Relaxed structures: In2AlAs2Sb

Hydrostatic pressure was applied to In2AlAs2Sb. The atoms and the lattice relaxed at each pressure.

In2AlAs2Sb (P3m1), relaxed in r2SCAN (VASP):
{"group": "P3m1", "cell": {"a": 4.318, "c": 10.672}, "sites": [["Al", "1a", 0, 0, 0.0699], ["As", "1b", "1/3", "2/3", 0.0055], ["As", "1c", "2/3", "1/3", 0.6728], ["In", "1b", "1/3", "2/3", 0.7559], ["In", "1c", "2/3", "1/3", 0.4266], ["Sb", "1a", 0, 0, 0.3193]]}

In2AlAs2Sb (P3m1), relaxed in LDA (GPAW):
{"group": "P3m1", "cell": {"a": 4.258, "c": 10.496}, "sites": [["Al", "1a", 0, 0, 0.0697], ["As", "1b", "1/3", "2/3", 0.0054], ["As", "1c", "2/3", "1/3", 0.6728], ["In", "1b", "1/3", "2/3", 0.7556], ["In", "1c", "2/3", "1/3", 0.4265], ["Sb", "1a", 0, 0, 0.32]]}

In2AlAs2Sb (P3m1), relaxed in rSCAN (GPAW):
{"group": "P3m1", "cell": {"a": 4.313, "c": 10.648}, "sites": [["Al", "1a", 0, 0, 0.0702], ["As", "1b", "1/3", "2/3", 0.0054], ["As", "1c", "2/3", "1/3", 0.6727], ["In", "1b", "1/3", "2/3", 0.7558], ["In", "1c", "2/3", "1/3", 0.4264], ["Sb", "1a", 0, 0, 0.3195]]}

In2AlAs2Sb (P3m1), at 1 GPa, relaxed in r2SCAN (VASP):
{"group": "P3m1", "cell": {"a": 4.293, "c": 10.616}, "sites": [["Al", "1a", 0, 0, 0.0695], ["As", "1b", "1/3", "2/3", 0.0057], ["As", "1c", "2/3", "1/3", 0.6729], ["In", "1b", "1/3", "2/3", 0.7561], ["In", "1c", "2/3", "1/3", 0.4269], ["Sb", "1a", 0, 0, 0.3189]]}

In2AlAs2Sb (P3m1), at 1 GPa, relaxed in PBEsol (VASP):
{"group": "P3m1", "cell": {"a": 4.281, "c": 10.573}, "sites": [["Al", "1a", 0, 0, 0.0688], ["As", "1b", "1/3", "2/3", 0.006], ["As", "1c", "2/3", "1/3", 0.6731], ["In", "1b", "1/3", "2/3", 0.7562], ["In", "1c", "2/3", "1/3", 0.4269], ["Sb", "1a", 0, 0, 0.3189]]}

In2AlAs2Sb (P3m1), at 1 GPa, relaxed in LDA (GPAW):
{"group": "P3m1", "cell": {"a": 4.233, "c": 10.445}, "sites": [["Al", "1a", 0, 0, 0.0694], ["As", "1b", "1/3", "2/3", 0.0056], ["As", "1c", "2/3", "1/3", 0.673], ["In", "1b", "1/3", "2/3", 0.7559], ["In", "1c", "2/3", "1/3", 0.4267], ["Sb", "1a", 0, 0, 0.3195]]}

In2AlAs2Sb (P3m1), at 2 GPa, relaxed in r2SCAN (VASP):
{"group": "P3m1", "cell": {"a": 4.269, "c": 10.559}, "sites": [["Al", "1a", 0, 0, 0.0692], ["As", "1b", "1/3", "2/3", 0.006], ["As", "1c", "2/3", "1/3", 0.673], ["In", "1b", "1/3", "2/3", 0.7563], ["In", "1c", "2/3", "1/3", 0.4269], ["Sb", "1a", 0, 0, 0.3185]]}

In2AlAs2Sb (P3m1), at 2 GPa, relaxed in PBEsol (VASP):
{"group": "P3m1", "cell": {"a": 4.256, "c": 10.519}, "sites": [["Al", "1a", 0, 0, 0.0685], ["As", "1b", "1/3", "2/3", 0.0062], ["As", "1c", "2/3", "1/3", 0.6732], ["In", "1b", "1/3", "2/3", 0.7565], ["In", "1c", "2/3", "1/3", 0.4271], ["Sb", "1a", 0, 0, 0.3184]]}

In2AlAs2Sb (P3m1), at 2 GPa, relaxed in LDA (GPAW):
{"group": "P3m1", "cell": {"a": 4.211, "c": 10.395}, "sites": [["Al", "1a", 0, 0, 0.069], ["As", "1b", "1/3", "2/3", 0.0059], ["As", "1c", "2/3", "1/3", 0.6731], ["In", "1b", "1/3", "2/3", 0.7561], ["In", "1c", "2/3", "1/3", 0.4269], ["Sb", "1a", 0, 0, 0.319]]}

In2AlAs2Sb (P3m1), at 3 GPa, relaxed in r2SCAN (VASP):
{"group": "P3m1", "cell": {"a": 4.247, "c": 10.506}, "sites": [["Al", "1a", 0, 0, 0.069], ["As", "1b", "1/3", "2/3", 0.0063], ["As", "1c", "2/3", "1/3", 0.6731], ["In", "1b", "1/3", "2/3", 0.7565], ["In", "1c", "2/3", "1/3", 0.427], ["Sb", "1a", 0, 0, 0.3181]]}

In2AlAs2Sb (P3m1), at 3 GPa, relaxed in PBEsol (VASP):
{"group": "P3m1", "cell": {"a": 4.234, "c": 10.468}, "sites": [["Al", "1a", 0, 0, 0.0682], ["As", "1b", "1/3", "2/3", 0.0065], ["As", "1c", "2/3", "1/3", 0.6733], ["In", "1b", "1/3", "2/3", 0.7567], ["In", "1c", "2/3", "1/3", 0.4273], ["Sb", "1a", 0, 0, 0.318]]}

In2AlAs2Sb (P3m1), at 3 GPa, relaxed in LDA (GPAW):
{"group": "P3m1", "cell": {"a": 4.19, "c": 10.351}, "sites": [["Al", "1a", 0, 0, 0.0686], ["As", "1b", "1/3", "2/3", 0.0062], ["As", "1c", "2/3", "1/3", 0.6732], ["In", "1b", "1/3", "2/3", 0.7564], ["In", "1c", "2/3", "1/3", 0.4271], ["Sb", "1a", 0, 0, 0.3185]]}

In2AlAs2Sb (P3m1), at 3 GPa, relaxed in rSCAN (GPAW):
{"group": "P3m1", "cell": {"a": 4.242, "c": 10.482}, "sites": [["Al", "1a", 0, 0, 0.0693], ["As", "1b", "1/3", "2/3", 0.0062], ["As", "1c", "2/3", "1/3", 0.673], ["In", "1b", "1/3", "2/3", 0.7564], ["In", "1c", "2/3", "1/3", 0.4267], ["Sb", "1a", 0, 0, 0.3183]]}
